Gd3AgSnTe7 (P63)

The starting structure is that of Tb3CuSnSe7 (P63), with Tb replaced by Gd, Cu replaced by Ag, and Se replaced by Te.

VASP relaxed the atoms and the lattice in PBE+U, with PBE PAW potentials (Ag, Sn_d, Te, Gd), a 520 eV cutoff, Gaussian smearing of 0.05 eV, U = 6 eV on Gd f and 2×2×4 k-points along the computed cell's own vectors. The spins are collinear and spin–orbit coupling is left out, so no moment has an orbital part. An atom's moment is the part within a sphere round it, so the atoms' moments needn't add up to the cell's. In a test, a search of spin orders like the one below ended with antiparallel spins for three in four known antiferromagnets, and with parallel ones for seven in eight ferromagnets.

Computing times, on virtual CPUs of a shared server
Method | k-points | Work | Runs | Total CPU time
PBE+U (VASP) | 2×2×4 | 1 cell of 24 atoms, relaxed | 8 | 24 h
A total includes any relaxation, mostly from another method's geometry, and further runs for band edges, spin states, other properties or references, whose cells and meshes can differ.

The PBE+U formation energy is against the pure elements, each relaxed by the same method. It includes the fitted corrections of Wang et al. (2021) that the Materials Project uses: −0.422 eV for each Te. In a test on known compounds, such values lay typically 0.05 eV per atom from measured enthalpies, and over 0.18 in one case of ten. It doesn't show whether the crystal is stable against other compounds.

Net spin moment of the 24-atom cell: PBE+U gives 0.00 μB
Formation energy: PBE+U gives −1.143 eV/atom
Volume: PBE+U gives 31.20 Å³ per atom

In PBE+U the state given has antiparallel spins that cancel, and a gap at the computed k-points. Its spins started with sizes of 7 μB on Gd. The crystal was first relaxed from a start with parallel spins, and two other patterns of signs were then tried at that geometry. The lower lay 1 meV per atom of Gd below the first state, so it was relaxed in its turn and is the one given. The first had parallel spins, with a net moment of 42.00 μB for this cell. So small a difference leaves the true order open. The relaxation kept the symmetry of the atoms and their starting spins. Any distortions of under 0.02 Å were then averaged out.

The crystal is hexagonal (P63). Its 24-atom cell in JSON:
{"lattice_angstrom": [[11.3002, 0.0, 0.0], [-5.6501, 9.7862, 0.0], [0.0, 0.0, 6.7708]], "species": ["Ag", "Ag", "Sn", "Sn", "Te", "Te", "Te", "Te", "Te", "Te", "Te", "Te", "Te", "Te", "Te", "Te", "Te", "Te", "Gd", "Gd", "Gd", "Gd", "Gd", "Gd"], "fractional": [[0.0, 0.0, 0.9834], [0.0, 0.0, 0.4834], [0.3333, 0.6667, 0.3349], [0.6667, 0.3333, 0.8349], [0.5664, 0.0788, 0.6499], [0.4876, 0.5664, 0.1499], [0.0788, 0.5124, 0.1499], [0.9212, 0.4876, 0.6499], [0.6667, 0.3333, 0.2435], [0.3333, 0.6667, 0.7435], [0.5124, 0.4336, 0.6499], [0.4336, 0.9212, 0.1499], [0.1157, 0.8398, 0.4561], [0.2759, 0.1157, 0.9561], [0.8398, 0.7241, 0.9561], [0.1602, 0.2759, 0.4561], [0.7241, 0.8843, 0.4561], [0.8843, 0.1602, 0.9561], [0.8574, 0.2138, 0.4135], [0.6437, 0.8574, 0.9135], [0.2138, 0.3563, 0.9135], [0.7862, 0.6437, 0.4135], [0.3563, 0.1426, 0.4135], [0.1426, 0.7862, 0.9135]]}

Spin moments in μB, in the same order of atoms:
PBE+U: 0.01 −0.01 0.00 0.00 −0.02 0.02 0.02 −0.02 −0.03 0.03 −0.02 0.02 −0.01 0.01 0.01 −0.01 −0.01 0.01 6.90 −6.90 −6.90 6.90 6.90 −6.90